Crystal record: BaLa2O3 (P-3m1)

This crystal was modelled from BaLa2S3 (P-3m1) by replacing S by O.

Method
Our DFT code relaxed the cell in r2SCAN, with our DFT code's soft PAW datasets, plane waves to 500 eV, Gaussian smearing of 0.1 eV. A copy was also relaxed with the hybrid HSE06 (our DFT code), PBEsol (our DFT code) and the machine-learned potential MACE-MPA-0.

Computing times, on virtual CPUs of a shared AMD EPYC server
Method | k-points | One run
r2SCAN (our DFT code) | 11×11×4 | 31 s on 1 CPU
r2SCAN (VASP) | 11×11×4 | not given
PBEsol (our DFT code) | 11×11×4 | 22 s on 1 CPU
revTPSS (VASP) | 11×11×4 | not given
HSE06 (our DFT code) | 9×9×3 | 38 s on 2 CPUs
MACE-MPA-0 | n/a | under 1 s on 1 CPU
One run is the wall time to compute the 6-atom cell from scratch, at fixed geometry with those k-points, plus any analysis of its bands, orbitals and charges, which differs between methods.

HSE06 tends to make a metal's bands too wide and its moments too large, so a GGA is often nearer to measurement. The density of states is a broadened average over interpolated bands, and can be 20% or more from the value at the Fermi level itself.

Structure
The crystal is trigonal (P-3m1). Its primitive cell in fractional coordinates:
a, b, c = 3.696, 3.696, 9.237 Å; α, β, γ = 90°, 90°, 120°
O 0 0 0.5
O 0.3333 0.6667 0.806
O 0.6667 0.3333 0.194
Ba 0 0 0
La 0.3333 0.6667 0.3406
La 0.6667 0.3333 0.6594

Properties
Property | r2SCAN | HSE06 | PBEsol | MACE-MPA-0
Formation energy (eV/atom) | −2.968 | −2.764 | −2.844 | −2.836
Volume per atom (Å³) | 18.21 | 18.02 | 17.64 | 18.23
Bulk modulus (GPa) | n/a | 111 | 115 | 90
Density of states at E_F (states/eV per atom) | 0.37 | 0.26 | 0.36 | n/a
Shear modulus (GPa) | n/a | 58 | 57 | 48
Debye temperature from elasticity (K) | n/a | 362 | 358 | 328
Highest phonon at Γ (cm⁻¹) | 322 | 330 | 327 | 254

It has no band gap in r2SCAN. It has none in HSE06 either.

Stability
At 0 K, r2SCAN finds no imaginary vibration at the zone centre.